Relaxed structures: LuInSn2

Shear strain was applied to LuInSn2 between [110] and [001]. The strain is the decrease of the right angle between them, in hundredths of a radian. Only the atoms relaxed in the strained cells.

LuInSn2 (P4/nmm), relaxed in r2SCAN+SOC:
{"group": "P4/nmm", "origin": 2, "cell": {"a": 4.399, "c": 10.133}, "sites": [["In", "2a", 0.25, 0.75, 0], ["Lu", "2c", 0.25, 0.25, 0.74], ["Sn", "2b", 0.25, 0.75, 0.5], ["Sn", "2c", 0.25, 0.25, 0.2332]]}

LuInSn2 (P4/nmm), relaxed in HSEsol:
{"group": "P4/nmm", "origin": 2, "cell": {"a": 4.37, "c": 10.0}, "sites": [["In", "2a", 0.25, 0.75, 0], ["Lu", "2c", 0.25, 0.25, 0.7406], ["Sn", "2b", 0.25, 0.75, 0.5], ["Sn", "2c", 0.25, 0.25, 0.2343]]}

LuInSn2 (P4/nmm), relaxed in HSE06:
{"group": "P4/nmm", "origin": 2, "cell": {"a": 4.424, "c": 10.123}, "sites": [["In", "2a", 0.25, 0.75, 0], ["Lu", "2c", 0.25, 0.25, 0.7402], ["Sn", "2b", 0.25, 0.75, 0.5], ["Sn", "2c", 0.25, 0.25, 0.2339]]}

LuInSn2 (P4/nmm), +1.5% shear strain between [110] and [001], relaxed in r2SCAN:
{"group": "C2/m", "cell": {"a": 6.231, "b": 6.23, "c": 10.13, "beta": 90.86}, "sites": [["In", "4g", 0, 0.2481, 0], ["Lu", "4i", 0.2467, 0, 0.2599], ["Sn", "4h", 0, 0.2503, 0.5], ["Sn", "4i", 0.2461, 0.5, 0.2331]]}

LuInSn2 (P4/nmm), +1.5% shear strain between [110] and [001], relaxed in PBEsol:
{"group": "C2/m", "cell": {"a": 6.2, "b": 6.2, "c": 9.945, "beta": 90.86}, "sites": [["In", "4g", 0, 0.2486, 0], ["Lu", "4i", 0.2484, 0, 0.2582], ["Sn", "4h", 0, 0.25, 0.5], ["Sn", "4i", 0.2481, 0.5, 0.2357]]}

LuInSn2 (P4/nmm), +1.5% shear strain between [110] and [001], relaxed in r2SCAN+SOC:
{"group": "C2/m", "cell": {"a": 6.221, "b": 6.221, "c": 10.133, "beta": 90.86}, "sites": [["In", "4g", 0, 0.248, 0], ["Lu", "4i", 0.2464, 0, 0.2601], ["Sn", "4h", 0, 0.2504, 0.5], ["Sn", "4i", 0.2459, 0.5, 0.2332]]}

LuInSn2 (P4/nmm), +1.5% shear strain between [110] and [001], relaxed in HSEsol:
{"group": "C2/m", "cell": {"a": 6.181, "b": 6.181, "c": 9.997, "beta": 90.86}, "sites": [["In", "4g", 0, 0.2487, 0], ["Lu", "4i", 0.2486, 0, 0.2594], ["Sn", "4h", 0, 0.2498, 0.5], ["Sn", "4i", 0.2483, 0.5, 0.2342]]}

LuInSn2 (P4/nmm), +1.5% shear strain between [110] and [001], relaxed in HSE06:
{"group": "C2/m", "cell": {"a": 6.257, "b": 6.257, "c": 10.123, "beta": 90.86}, "sites": [["In", "4g", 0, 0.2488, 0], ["Lu", "4i", 0.2484, 0, 0.2599], ["Sn", "4h", 0, 0.2497, 0.5], ["Sn", "4i", 0.2481, 0.5, 0.2339]]}

LuInSn2 (P4/nmm), +3% shear strain between [110] and [001], relaxed in r2SCAN:
{"group": "C2/m", "cell": {"a": 6.231, "b": 6.23, "c": 10.131, "beta": 91.72}, "sites": [["In", "4g", 0, 0.2457, 0], ["Lu", "4i", 0.2418, 0, 0.2602], ["Sn", "4h", 0, 0.251, 0.5], ["Sn", "4i", 0.2406, 0.5, 0.233]]}

LuInSn2 (P4/nmm), +3% shear strain between [110] and [001], relaxed in PBEsol:
{"group": "C2/m", "cell": {"a": 6.201, "b": 6.2, "c": 9.946, "beta": 91.72}, "sites": [["In", "4g", 0, 0.2473, 0], ["Lu", "4i", 0.2468, 0, 0.2583], ["Sn", "4h", 0, 0.2498, 0.5], ["Sn", "4i", 0.2461, 0.5, 0.2358]]}

LuInSn2 (P4/nmm), +3% shear strain between [110] and [001], relaxed in r2SCAN+SOC:
{"group": "C2/m", "cell": {"a": 6.222, "b": 6.221, "c": 10.133, "beta": 91.72}, "sites": [["In", "4g", 0, 0.2455, 0], ["Lu", "4i", 0.2414, 0, 0.2604], ["Sn", "4h", 0, 0.2511, 0.5], ["Sn", "4i", 0.2401, 0.5, 0.233]]}

LuInSn2 (P4/nmm), +3% shear strain between [110] and [001], relaxed in HSEsol:
{"group": "C2/m", "cell": {"a": 6.182, "b": 6.181, "c": 9.998, "beta": 91.72}, "sites": [["In", "4g", 0, 0.2474, 0], ["Lu", "4i", 0.2474, 0, 0.2595], ["Sn", "4h", 0, 0.2496, 0.5], ["Sn", "4i", 0.2467, 0.5, 0.2342]]}

LuInSn2 (P4/nmm), +3% shear strain between [110] and [001], relaxed in HSE06:
{"group": "C2/m", "cell": {"a": 6.258, "b": 6.257, "c": 10.123, "beta": 91.72}, "sites": [["In", "4g", 0, 0.2475, 0], ["Lu", "4i", 0.247, 0, 0.26], ["Sn", "4h", 0, 0.2496, 0.5], ["Sn", "4i", 0.2463, 0.5, 0.2339]]}

LuInSn2 (P4/nmm), +4.5% shear strain between [110] and [001], relaxed in r2SCAN:
{"group": "C2/m", "cell": {"a": 6.232, "b": 6.23, "c": 10.132, "beta": 92.58}, "sites": [["In", "4g", 0, 0.2427, 0], ["Lu", "4i", 0.2347, 0, 0.2611], ["Sn", "4h", 0, 0.252, 0.5], ["Sn", "4i", 0.2323, 0.5, 0.2325]]}

LuInSn2 (P4/nmm), +4.5% shear strain between [110] and [001], relaxed in PBEsol:
{"group": "C2/m", "cell": {"a": 6.201, "b": 6.2, "c": 9.947, "beta": 92.58}, "sites": [["In", "4g", 0, 0.2458, 0], ["Lu", "4i", 0.2445, 0, 0.2586], ["Sn", "4h", 0, 0.2498, 0.5], ["Sn", "4i", 0.2433, 0.5, 0.2358]]}

LuInSn2 (P4/nmm), +4.5% shear strain between [110] and [001], relaxed in r2SCAN+SOC:
{"group": "C2/m", "cell": {"a": 6.223, "b": 6.221, "c": 10.135, "beta": 92.58}, "sites": [["In", "4g", 0, 0.2427, 0], ["Lu", "4i", 0.2348, 0, 0.2612], ["Sn", "4h", 0, 0.2521, 0.5], ["Sn", "4i", 0.2323, 0.5, 0.2325]]}

LuInSn2 (P4/nmm), +4.5% shear strain between [110] and [001], relaxed in HSEsol:
{"group": "C2/m", "cell": {"a": 6.182, "b": 6.181, "c": 10.0, "beta": 92.58}, "sites": [["In", "4g", 0, 0.2455, 0], ["Lu", "4i", 0.2449, 0, 0.2597], ["Sn", "4h", 0, 0.25, 0.5], ["Sn", "4i", 0.2434, 0.5, 0.2341]]}

LuInSn2 (P4/nmm), +4.5% shear strain between [110] and [001], relaxed in HSE06:
{"group": "C2/m", "cell": {"a": 6.259, "b": 6.257, "c": 10.125, "beta": 92.58}, "sites": [["In", "4g", 0, 0.2454, 0], ["Lu", "4i", 0.244, 0, 0.2602], ["Sn", "4h", 0, 0.2501, 0.5], ["Sn", "4i", 0.2426, 0.5, 0.234]]}
